Relaxed structures: AlBP2

Hydrostatic pressure was applied to AlBP2. The atoms and the lattice relaxed at each pressure.

AlBP2 (C2/m), unstable to distortion according to a learned potential, relaxed in optB88-vdW (CP2K):
{"group": "C2/m", "cell": {"a": 10.781, "b": 3.286, "c": 7.34, "beta": 113.47}, "sites": [["Al", "4i", 0.1107, 0, 0.1937], ["B", "4i", 0.1681, 0.5, 0.7026], ["P", "4i", 0.0797, 0.5, 0.8869], ["P", "4i", 0.113, 0, 0.5426]]}

AlBP2 (C2/m), at 2 GPa, relaxed in rev-vdW-DF2 (VASP):
{"group": "C2/m", "cell": {"a": 10.754, "b": 3.245, "c": 7.18, "beta": 113.72}, "sites": [["Al", "4i", 0.1111, 0, 0.1902], ["B", "4i", 0.1683, 0.5, 0.7028], ["P", "4i", 0.0823, 0.5, 0.8914], ["P", "4i", 0.1124, 0, 0.5407]]}

AlBP2 (C2/m), at 2 GPa, relaxed in optB88-vdW (CP2K):
{"group": "C2/m", "cell": {"a": 10.757, "b": 3.264, "c": 7.252, "beta": 113.58}, "sites": [["Al", "4i", 0.1109, 0, 0.1921], ["B", "4i", 0.1686, 0.5, 0.7028], ["P", "4i", 0.0811, 0.5, 0.8892], ["P", "4i", 0.1128, 0, 0.5416]]}

AlBP2 (C2/m), at 4 GPa, relaxed in rev-vdW-DF2 (VASP):
{"group": "C2/m", "cell": {"a": 10.705, "b": 3.227, "c": 7.136, "beta": 113.91}, "sites": [["Al", "4i", 0.1108, 0, 0.1905], ["B", "4i", 0.1688, 0.5, 0.7036], ["P", "4i", 0.0833, 0.5, 0.8929], ["P", "4i", 0.1127, 0, 0.5407]]}

AlBP2 (C2/m), at 4 GPa, relaxed in optB88-vdW (CP2K):
{"group": "C2/m", "cell": {"a": 10.72, "b": 3.246, "c": 7.189, "beta": 113.72}, "sites": [["Al", "4i", 0.1109, 0, 0.1916], ["B", "4i", 0.169, 0.5, 0.7033], ["P", "4i", 0.0822, 0.5, 0.8909], ["P", "4i", 0.1129, 0, 0.5412]]}

AlBP2 (C2/m), at 8 GPa, relaxed in rev-vdW-DF2 (VASP):
{"group": "C2/m", "cell": {"a": 10.609, "b": 3.196, "c": 7.069, "beta": 114.38}, "sites": [["Al", "4i", 0.11, 0, 0.1919], ["B", "4i", 0.1697, 0.5, 0.7057], ["P", "4i", 0.0852, 0.5, 0.8962], ["P", "4i", 0.1136, 0, 0.5415]]}

AlBP2 (C2/m), at 8 GPa, relaxed in optB88-vdW (CP2K):
{"group": "C2/m", "cell": {"a": 10.635, "b": 3.211, "c": 7.098, "beta": 114.05}, "sites": [["Al", "4i", 0.1105, 0, 0.1917], ["B", "4i", 0.1699, 0.5, 0.7045], ["P", "4i", 0.084, 0.5, 0.8937], ["P", "4i", 0.1134, 0, 0.541]]}
